Relaxed structures: BeCdNCl

In BeCdNCl at 5 GPa, every Cl atom was replaced by F, Br or I. Each began in the structure of BeCdNCl, and the atoms and the lattice relaxed at 5 GPa within its symmetry.

BeCdNBr (P3m1), at 5 GPa, relaxed in PBEsol (VASP):
{"group": "P3m1", "cell": {"a": 3.575, "c": 6.11}, "sites": [["Be", "1b", "1/3", "2/3", 0.0902], ["Br", "1c", "2/3", "1/3", 0.896], ["Cd", "1c", "2/3", "1/3", 0.4322], ["N", "1b", "1/3", "2/3", 0.3366]]}

BeCdNI (P3m1), at 5 GPa, relaxed in PBEsol (VASP):
{"group": "P3m1", "cell": {"a": 3.685, "c": 6.339}, "sites": [["Be", "1b", "1/3", "2/3", 0.1038], ["Cd", "1c", "2/3", "1/3", 0.42], ["I", "1c", "2/3", "1/3", 0.8879], ["N", "1b", "1/3", "2/3", 0.3434]]}
